Relaxed structures: ScInN2

Shear strain was applied to ScInN2 between [100] and [010]. The strain is the decrease of the right angle between them, in hundredths of a radian. Indices refer to the conventional cell of the ordered crystal (C2/m). On the cubic axes of the simpler crystal in which Sc and In aren't told apart, [010] is of the type <110> and [100] is of the type <552>. Only the atoms relaxed in the strained cells.

ScInN2 (C2/m), +1.12% shear strain between [100] and [010], relaxed in PBEsol (VASP):
{"group": "P-1", "cell": {"a": 3.231, "b": 5.59, "c": 8.5, "alpha": 108.39, "beta": 100.31, "gamma": 90.21}, "sites": [["In", "1d", 0.5, 0, 0], ["In", "2i", 0.3328, 0.1713, 0.6652], ["N", "2i", 0.084, 0.9153, 0.1684], ["N", "2i", 0.2538, 0.7383, 0.5052], ["N", "2i", 0.418, 0.5844, 0.8352], ["Sc", "1c", 0, 0.5, 0], ["Sc", "2i", 0.1668, 0.3305, 0.3322]]}

ScInN2 (C2/m), +2.25% shear strain between [100] and [010], relaxed in PBEsol (VASP):
{"group": "P-1", "cell": {"a": 3.231, "b": 5.59, "c": 8.482, "alpha": 108.39, "beta": 99.69, "gamma": 90.41}, "sites": [["In", "1d", 0.5, 0, 0], ["In", "2i", 0.3331, 0.1713, 0.6652], ["N", "2i", 0.0839, 0.9153, 0.1685], ["N", "2i", 0.2551, 0.7383, 0.5052], ["N", "2i", 0.4185, 0.5844, 0.8352], ["Sc", "1c", 0, 0.5, 0], ["Sc", "2i", 0.1675, 0.3305, 0.3323]]}

ScInN2 (C2/m), +3.38% shear strain between [100] and [010], relaxed in PBEsol (VASP):
{"group": "P-1", "cell": {"a": 3.231, "b": 5.59, "c": 8.465, "alpha": 108.39, "beta": 99.06, "gamma": 90.62}, "sites": [["In", "1d", 0.5, 0, 0], ["In", "2i", 0.3335, 0.1714, 0.6653], ["N", "2i", 0.0837, 0.9153, 0.1685], ["N", "2i", 0.2564, 0.7382, 0.5053], ["N", "2i", 0.419, 0.5845, 0.8353], ["Sc", "1c", 0, 0.5, 0], ["Sc", "2i", 0.1682, 0.3304, 0.3323]]}
